Relaxed structures: SnSbAs2

In SnSbAs2, every Sn atom was replaced by Al, Zn or Ge. Each began in the structure of SnSbAs2, and the atoms and the lattice relaxed within its symmetry.

SnSbAs2 (Cm), relaxed in SG4 (VASP):
{"group": "Cm", "cell": {"a": 7.132, "b": 4.042, "c": 7.045, "beta": 111.4}, "sites": [["As", "2a", 0.2723, 0.5, 0.2267], ["As", "2a", 0.2782, 0, 0.7298], ["Sb", "2a", 0.0068, 0.5, 0.4908], ["Sn", "2a", 0.0076, 0, 0.9938]]}

SnSbAs2 (Cm), relaxed in LDA (SIESTA):
{"group": "Cm", "cell": {"a": 7.217, "b": 4.048, "c": 7.133, "beta": 112.16}, "sites": [["As", "2a", 0.2736, 0.5, 0.2226], ["As", "2a", 0.2833, 0, 0.7279], ["Sb", "2a", 0.004, 0.5, 0.4932], ["Sn", "2a", 0.004, 0, 0.9974]]}

AlSbAs2 (Cm), unstable to distortion according to a learned potential, relaxed in SG4 (VASP):
{"group": "Cm", "cell": {"a": 7.123, "b": 3.799, "c": 7.049, "beta": 114.88}, "sites": [["Al", "2a", 0.4914, 0.5, 0.0114], ["As", "2a", 0.254, 0.5, 0.1916], ["As", "2a", 0.3114, 0, 0.7443], ["Sb", "2a", 0.0082, 0.5, 0.4938]]}

AlSbAs2 (Cm), unstable to distortion according to a learned potential, relaxed in r2SCAN (our DFT code):
{"group": "Cm", "cell": {"a": 7.273, "b": 3.816, "c": 7.244, "beta": 116.06}, "sites": [["Al", "2a", 0.4882, 0.5, 0.0152], ["As", "2a", 0.2537, 0.5, 0.1854], ["As", "2a", 0.3184, 0, 0.7422], ["Sb", "2a", 0.0046, 0.5, 0.4983]]}

ZnSbAs2 (Cm), relaxed in SG4 (VASP):
{"group": "Cm", "cell": {"a": 7.212, "b": 3.774, "c": 7.126, "beta": 118.19}, "sites": [["As", "2a", 0.2496, 0.5, 0.1893], ["As", "2a", 0.3259, 0, 0.741], ["Sb", "2a", 0.0119, 0.5, 0.49], ["Zn", "2a", 0.4774, 0.5, 0.0209]]}

ZnSbAs2 (Cm), relaxed in r2SCAN (our DFT code):
{"group": "Cm", "cell": {"a": 7.404, "b": 3.787, "c": 7.287, "beta": 119.13}, "sites": [["As", "2a", 0.261, 0.5, 0.1874], ["As", "2a", 0.3226, 0, 0.7379], ["Sb", "2a", 0.4998, 0, 0.4935], ["Zn", "2a", 0.4815, 0.5, 0.0223]]}

ZnSbAs2 (Cm), relaxed in LDA (SIESTA):
{"group": "Cm", "cell": {"a": 7.171, "b": 3.79, "c": 7.055, "beta": 117.21}, "sites": [["As", "2a", 0.2525, 0.5, 0.1872], ["As", "2a", 0.319, 0, 0.7445], ["Sb", "2a", 0.0084, 0.5, 0.4909], ["Zn", "2a", 0.485, 0.5, 0.0185]]}

GeSbAs2 (Cm), relaxed in SG4 (VASP) (doubtful: it relaxed to a cell whose proportions differ from the given one's by over 8%):
{"group": "Cm", "cell": {"a": 6.926, "b": 3.888, "c": 6.95, "beta": 112.31}, "sites": [["As", "2a", 0.2656, 0.5, 0.203], ["As", "2a", 0.2899, 0, 0.7434], ["Ge", "2a", 0.0028, 0, 0.0002], ["Sb", "2a", 0.0067, 0.5, 0.4945]]}

GeSbAs2 (Cm), relaxed in r2SCAN (our DFT code):
{"group": "Cm", "cell": {"a": 7.843, "b": 3.856, "c": 6.739, "beta": 108.38}, "sites": [["As", "2a", 0.2932, 0.5, 0.2267], ["As", "2a", 0.3124, 0, 0.7601], ["Ge", "2a", 0.4747, 0.5, 0.978], ["Sb", "2a", 0.4845, 0, 0.4763]]}

ZnSbAs2 (Cm), held on the lattice of SnSbAs2, relaxed in PBEsol (our DFT code):
{"group": "Cm", "cell": {"a": 7.224, "b": 4.055, "c": 7.146, "beta": 112.36}, "sites": [["As", "2a", 0.2919, 0.5, 0.241], ["As", "2a", 0.3315, 0, 0.7479], ["Sb", "2a", 0.0177, 0.5, 0.4832], ["Zn", "2a", 0.4237, 0.5, 0.9689]]}

ZnSbAs2 (Cm), held on the lattice of SnSbAs2, relaxed in SG4 (VASP):
{"group": "Cm", "cell": {"a": 7.134, "b": 4.034, "c": 7.001, "beta": 110.78}, "sites": [["As", "2a", 0.2817, 0.5, 0.2295], ["As", "2a", 0.3097, 0, 0.7498], ["Sb", "2a", 0.01, 0.5, 0.4835], ["Zn", "2a", 0.4635, 0.5, 0.9783]]}

ZnSbAs2 (Cm), held on the lattice of SnSbAs2, relaxed in r2SCAN (our DFT code) (doubtful: it relaxed to a cell whose proportions differ from the given one's by over 8%):
{"group": "Cm", "cell": {"a": 7.897, "b": 3.996, "c": 7.006, "beta": 110.0}, "sites": [["As", "2a", 0.32, 0.5, 0.2574], ["As", "2a", 0.3329, 0, 0.7437], ["Sb", "2a", 0.014, 0.5, 0.4863], ["Zn", "2a", 0.398, 0.5, 0.9538]]}
